Computed properties of IrTeCl (P3m1)

The starting structure is a calculated one from the Alexandria database (agm003159286).

Method
The geometry is from r2SCAN+D3(BJ) (VASP, 450 eV cutoff) under symmetry constraints. Values from the hybrid HSE06+D3(BJ) (VASP) follow a separate relaxation.

Computing times, on virtual CPUs of a shared Intel Xeon server
Method | k-points | One run
r2SCAN+D3(BJ) (VASP) | 9×9×5 | 51 s on 1 CPU
rMGGAC (VASP) | 9×9×5 | 68 s on 1 CPU
r2SCAN+rVV10 (VASP) | 9×9×5 | 72 s on 1 CPU
r2SCAN0 (VASP) | 5×5×3 | 4.7 min on 1 CPU
HSE06+D3(BJ) (VASP) | 5×5×3 | 2.4 min on 4 CPUs
RPA@r2SCAN (VASP) | n/a | 29 min on 8 CPUs
One run is the wall time to compute the 3-atom cell from scratch, at fixed geometry with those k-points, plus any analysis of its bands, orbitals and charges, which differs between methods. Semilocal runs correct the energies, forces and stresses of HSE06+D3(BJ) (VASP) for a coarse k-mesh, and a single run's time leaves them out. The RPA's time for a cell covers about twenty starts of its program, on the primitive cell and several k-meshes, which count as one run.

Spin-orbit coupling is left out of the properties listed below, though the crystal holds Ir and Te. For the thermal conductivity, force constants were fitted to randomly displaced supercells, with k-meshes of their own, for the phonons' Boltzmann equation with three-phonon, four-phonon and isotope scattering. The crystal is perfect, ordered and at its 0 K volume, and conduction and scattering by electrons are left out. With r2SCAN or PBEsol, half of about 90 measured crystals came within a fifth and nine in ten within a factor of 2, not counting the softest and most anharmonic, for which no value is given. Where no program gave Born charges under r2SCAN, PBEsol's were used, which in eleven tests changed a value by up to 4%. In about ten layered crystals, r2SCAN with dispersion was typically 40% too high along the layers, and 0.8 to 2.2 times the measured value across them. A learned potential lacks long-range dipole forces, and is typically 10 to 25% from DFT. HSE06+D3(BJ) (VASP): In tests on layered crystals, this functional made a layer's own lattice about 1% too small, and put the layers about 3% too close. The HSE06+D3(BJ) k-mesh is coarse, which can put its gap about 0.05 eV off.

Properties
Method | Band gap (eV) | Formation energy (eV/atom) | Volume per atom (Å³) | Mean lattice thermal conductivity at 300 K (W/(m K))
r2SCAN+D3(BJ) | 1.45 | −0.451 | 23.77 | 12.9
HSE06+D3(BJ) | 2.02 | −0.445 | 22.20 | n/a

In r2SCAN+D3(BJ) the gap is indirect. r2SCAN0 typically makes a semiconductor's gap 0.7 eV too wide. The hybrid r2SCAN0 in the program VASP disagrees on the band gap, giving 3.06 eV. Local-orbital LDA in the program SIESTA disagrees on the formation energy, giving −0.291 eV/atom.

Stability
At 0 K, r2SCAN+D3(BJ) finds no imaginary vibration at the zone centre. The RPA's numerical error is about 5 meV per atom in a crystal with a clear gap and 15 in one without, or at times three times that, so it doesn't resolve smaller differences. In RPA@r2SCAN (VASP), at the r2SCAN+D3(BJ) geometry, this crystal's formation energy from the elements is −0.376 eV/atom.

Structure
data_IrTeCl
_symmetry_space_group_name_H-M 'P3m1'
_symmetry_Int_Tables_number 156
_cell_length_a 3.74
_cell_length_b 3.74
_cell_length_c 5.887
_cell_angle_alpha 90
_cell_angle_beta 90
_cell_angle_gamma 120
loop_
_atom_site_label
_atom_site_fract_x
_atom_site_fract_y
_atom_site_fract_z
Cl1 0.6667 0.3333 0.7562
Te1 0.3333 0.6667 0.233
Ir1 0 0 0.0007